Orthorhombic Cd3CTe from first principles

The starting structure is that of Cd3As2 (Pn-3m), with As replaced by equal parts of C and Te in one ordered arrangement.

Method
VASP relaxed the cell in PBE, with PBE PAW potentials (C, Cd, Te), a 520 eV cutoff, Gaussian smearing of 0.1 eV. A copy was also relaxed with the machine-learned potential MACE-MPA-0.

Computing times, on virtual CPUs of a shared server
Method | k-points | One run
PBE (VASP) | 9×8×5 | not given
SCAN (GPAW) | 9×8×5 | 3.2 min on 6 CPUs
MACE-MPA-0 | n/a | under 1 s on 1 CPU
One run is the wall time to compute the 5-atom cell from scratch, at fixed geometry with those k-points, plus any analysis of its bands, orbitals and charges, which differs between methods.

A machine-learned potential finds that this structure, once disturbed, distorts and gains at least 85 meV per atom. The density of states is a broadened average over interpolated bands, and can be 20% or more from the value at the Fermi level itself. The formation energy's elemental references include diamond-cubic C.

Structure
Orthorhombic, Pmmm (No. 47), with a = 3.837 Å, b = 4.362 Å, c = 7.081 Å
C 1a (0, 0, 0)
Cd 1e (0, 1/2, 0), 2s (1/2, 0, 0.220)
Te 1h (1/2, 1/2, 1/2)

Stability
At 0 K, local-orbital LDA in the program CP2K finds a vibration that is very soft or unstable. In PBE it is unstable against its elements.

Properties
Property | PBE | MACE-MPA-0
Formation energy (eV/atom) | 0.529 | 0.527
Volume per atom (Å³) | 23.70 | 23.09
Bulk modulus (GPa) | n/a | 51
Density of states at E_F (states/eV per atom) | 0.24 | n/a
Highest phonon at Γ (cm⁻¹) | n/a | 483

It has no band gap in PBE, and the states at the Fermi level are mainly Te p and Cd s. Local-orbital LDA in the program CP2K disagrees on the highest TO phonon at Γ, giving 674 cm⁻¹.